Relaxed structures: Sr2NiGe

Films of Sr2NiGe with (11-20) faces were cut to different thicknesses. Each has the bulk's composition, and bare surfaces. Indices refer to the conventional cell of the ordered crystal (R3m). The in-plane lattice was held at the bulk's, and all atoms relaxed.

The (11-20) surface of Sr2NiGe (R3m), 4.2 Å film, relaxed in r2SCAN:
8
Lattice="8.5563 0.0391 0 -2.1169 7.0025 0 0 0 15.0972" pbc="T T F"
Ge 4.761 5.445 6.347
Sr 3.685 2.268 6.451
Sr 7.43 3.471 6.468
Ni 6.242 0.597 6.95
Ni 5.183 4.099 8.147
Sr 2.627 5.77 8.646
Sr 6.371 6.972 8.629
Ge 5.82 1.943 8.751

The (11-20) surface of Sr2NiGe (R3m), 4.2 Å film, relaxed in PBEsol:
8
Lattice="8.3824 0.0096 0 -2.0977 6.9392 0 0 0 15.0972" pbc="T T F"
Ge 4.644 5.375 6.32
Sr 3.608 2.226 6.463
Sr 7.266 3.401 6.478
Ni 6.11 0.586 6.943
Ni 5.061 4.055 8.154
Sr 2.56 5.696 8.634
Sr 6.218 6.87 8.62
Ge 5.693 1.905 8.777

The (11-20) surface of Sr2NiGe (R3m), 6.3 Å film, relaxed in r2SCAN:
12
Lattice="8.5563 0.0391 0 -2.1169 7.0025 0 0 0 17.1944" pbc="T T F"
Sr 3.658 2.369 6.402
Sr 7.408 3.472 6.429
Ge 4.825 5.328 6.574
Ni 6.257 0.516 6.806
Sr 0.064 0.087 8.597
Ge 5.783 1.869 8.597
Ni 5.239 4.18 8.597
Sr 2.418 5.797 8.597
Ni 6.257 0.516 10.388
Ge 4.825 5.328 10.62
Sr 3.658 2.369 10.792
Sr 7.408 3.472 10.765

The (11-20) surface of Sr2NiGe (R3m), 6.3 Å film, relaxed in PBEsol:
12
Lattice="8.3824 0.0096 0 -2.0977 6.9392 0 0 0 17.1944" pbc="T T F"
Sr 3.579 2.32 6.409
Sr 7.247 3.41 6.441
Ge 4.708 5.257 6.54
Ni 6.122 0.505 6.788
Sr 0.042 0.073 8.597
Ge 5.66 1.833 8.597
Ni 5.113 4.133 8.597
Sr 2.375 5.73 8.597
Ni 6.122 0.505 10.407
Ge 4.708 5.257 10.654
Sr 3.579 2.32 10.785
Sr 7.247 3.41 10.753

The (11-20) surface of Sr2NiGe (R3m), 8.4 Å film, relaxed in r2SCAN:
16
Lattice="8.5563 0.0391 0 -2.1169 7.0025 0 0 0 19.2916" pbc="T T F"
Sr 3.707 2.341 6.451
Sr 7.395 3.448 6.468
Ge 4.814 5.333 6.499
Ni 6.257 0.524 6.811
Ni 5.189 4.181 8.516
Sr 0.027 0.053 8.576
Sr 2.449 5.826 8.569
Ge 5.842 1.818 8.681
Ge 4.784 5.319 10.611
Sr 3.508 2.325 10.723
Sr -1.032 3.554 10.716
Ni 6.247 0.68 10.776
Ni 5.198 4.025 12.48
Ge 5.873 1.831 12.793
Sr 2.648 5.842 12.84
Sr 6.336 6.949 12.824

The (11-20) surface of Sr2NiGe (R3m), 8.4 Å film, relaxed in PBEsol:
16
Lattice="8.3824 0.0096 0 -2.0977 6.9392 0 0 0 19.2916" pbc="T T F"
Sr 3.619 2.292 6.479
Sr 7.242 3.391 6.498
Ge 4.696 5.259 6.496
Ni 6.128 0.51 6.814
Ni 5.064 4.12 8.528
Sr 0.029 0.049 8.579
Sr 2.377 5.759 8.572
Ge 5.719 1.785 8.691
Ge 4.67 5.255 10.6
Sr 3.426 2.29 10.719
Sr -1.019 3.519 10.713
Ni 6.113 0.65 10.763
Ni 5.079 3.979 12.478
Ge 5.745 1.79 12.796
Sr 2.57 5.761 12.813
Sr 6.193 6.861 12.794

The (11-20) surface of Sr2NiGe (R3m), 10.5 Å film, relaxed in r2SCAN:
20
Lattice="8.5563 0.0391 0 -2.1169 7.0025 0 0 0 21.3888" pbc="T T F"
Sr 3.696 2.35 6.43
Sr 7.406 3.441 6.448
Ge 4.827 5.334 6.507
Ni 6.255 0.528 6.804
Ni 5.189 4.154 8.516
Sr 0.024 0.032 8.59
Sr 2.473 5.822 8.577
Ge 5.843 1.818 8.669
Ni 6.238 0.619 10.694
Sr 3.517 2.384 10.694
Sr -1.07 3.548 10.694
Ge 4.81 5.282 10.694
Ge 5.843 1.818 12.72
Sr 0.024 0.032 12.799
Sr 2.473 5.822 12.812
Ni 5.189 4.154 12.873
Ni 6.255 0.528 14.585
Sr 7.406 3.441 14.941
Ge 4.827 5.334 14.881
Sr 3.696 2.35 14.959

The (11-20) surface of Sr2NiGe (R3m), 10.5 Å film, relaxed in PBEsol:
20
Lattice="8.3824 0.0096 0 -2.0977 6.9392 0 0 0 21.3888" pbc="T T F"
Sr 3.617 2.295 6.456
Sr 7.249 3.386 6.478
Ge 4.704 5.26 6.505
Ni 6.129 0.515 6.804
Ni 5.063 4.096 8.533
Sr 0.019 0.024 8.603
Sr 2.407 5.757 8.591
Ge 5.721 1.785 8.682
Ni 6.105 0.593 10.694
Sr 3.431 2.345 10.694
Sr -1.051 3.52 10.694
Ge 4.693 5.213 10.694
Ge 5.721 1.785 12.706
Sr 0.019 0.024 12.786
Sr 2.407 5.757 12.798
Ni 5.063 4.096 12.855
Ni 6.129 0.515 14.585
Sr 3.617 2.295 14.933
Sr 7.249 3.386 14.911
Ge 4.704 5.26 14.884
